Relaxed structures: YSc2N3

One point defect at a time was put into YSc2N3: N vacancy (site 3 of 4); Y-on-Sc antisite (site 1 of 3). The perfect cell has 24 atoms. Its lattice was held, and the atoms relaxed.

A neutral N vacancy (site 3 of 4) in YSc2N3 (P2/m), 24-atom cell, relaxed in r2SCAN (VASP):
23
Lattice="-5.6957 3.2891 0.0041 5.6957 3.2891 -0.0041 0.0058 -3.2891 -8.0541" pbc="T T T"
Sc 2.841 0 -8.039
N 4.796 0 -6.786
N 1.852 -1.647 -6.749
N 1.852 1.647 -6.749
Y 3.81 1.627 -5.376
Y -1.886 1.662 -5.372
Sc 0.945 3.289 -5.427
Sc 1.027 0 -5.327
N 2.844 0 -4.066
N 0.008 -1.619 -4.033
N -2.821 0 -4.022
N 0.008 1.619 -4.033
Sc -0.942 0 -2.689
Y -3.8 1.627 -2.661
Y 1.896 1.662 -2.666
Sc -0.933 3.289 -2.597
N -1.859 1.667 -1.285
N -4.789 3.289 -1.253
N 0.883 3.289 -1.264
N -1.859 4.912 -1.285
Sc -2.94 3.289 -0.05
Sc 0.012 1.592 -0.041
Sc 0.012 4.986 -0.041

A neutral N vacancy (site 3 of 4) in YSc2N3 (P2/m), 24-atom cell, relaxed in PBEsol (VASP):
23
Lattice="-5.649 3.2635 0.0041 5.649 3.2635 -0.0041 0.0057 -3.2635 -7.9866" pbc="T T T"
Sc 2.817 0 -7.972
N 1.836 -1.634 -6.692
N 4.756 0 -6.731
N 1.836 1.634 -6.692
Sc 0.938 3.263 -5.379
Sc 1.019 0 -5.281
Y -1.87 1.647 -5.331
Y 3.779 1.616 -5.335
N 0.008 -1.605 -3.999
N -2.797 0 -3.988
N 2.822 0 -4.038
N 0.008 1.605 -3.999
Sc -0.935 0 -2.668
Y -3.768 1.615 -2.637
Y 1.881 1.649 -2.641
Sc -0.925 3.263 -2.577
N -1.843 1.655 -1.273
N 0.876 3.263 -1.253
N -1.843 4.872 -1.273
N -4.75 3.263 -1.238
Sc 0.011 1.58 -0.04
Sc -2.917 3.263 -0.05
Sc 0.011 4.947 -0.04

A neutral Y-on-Sc antisite (site 1 of 3) in YSc2N3 (P2/m), 24-atom cell, relaxed in r2SCAN (VASP):
24
Lattice="-5.6957 3.2891 0.0041 5.6957 3.2891 -0.0041 0.0058 -3.2891 -8.0541" pbc="T T T"
Sc 0.013 -1.636 -8.034
Sc 2.833 0 -8.038
Sc 0.013 1.636 -8.034
N 1.86 -1.622 -6.752
N -0.88 0 -6.76
N 4.788 0 -6.798
N 1.86 1.622 -6.752
Sc 0.948 0 -5.435
Y 3.805 1.636 -5.414
Y -1.891 1.654 -5.41
Sc 0.94 3.289 -5.397
N 0.022 1.684 -4.062
N 2.805 3.289 -4.072
N 0.022 4.894 -4.062
N -2.835 3.289 -4.016
Y -0.938 0 -2.65
Y -3.805 1.645 -2.661
Y 1.891 1.644 -2.665
Sc -0.943 3.289 -2.64
N -1.876 1.689 -1.271
N 0.906 3.289 -1.276
N -1.876 4.89 -1.271
N -4.737 3.289 -1.23
Sc -2.851 3.289 -0.004

A neutral Y-on-Sc antisite (site 1 of 3) in YSc2N3 (P2/m), 24-atom cell, relaxed in PBEsol (VASP):
24
Lattice="-5.649 3.2635 0.0041 5.649 3.2635 -0.0041 0.0057 -3.2635 -7.9866" pbc="T T T"
Sc 0.013 -1.623 -7.968
Sc 2.812 0 -7.972
Sc 0.013 1.623 -7.968
N 1.844 -1.611 -6.696
N -0.875 0 -6.708
N 4.75 0 -6.742
N 1.844 1.611 -6.696
Sc 0.942 0 -5.384
Y -1.875 1.64 -5.367
Y 3.774 1.623 -5.371
Sc 0.934 3.263 -5.356
N 0.022 1.672 -4.029
N -2.814 3.263 -3.985
N 2.781 3.263 -4.039
N 0.022 4.855 -4.029
Y -0.931 0 -2.63
Y -3.773 1.632 -2.635
Y 1.876 1.632 -2.639
Sc -0.935 3.263 -2.621
N -1.861 1.675 -1.258
N 0.898 3.263 -1.263
N -1.861 4.852 -1.258
N -4.699 3.263 -1.217
Sc -2.826 3.263 0.001
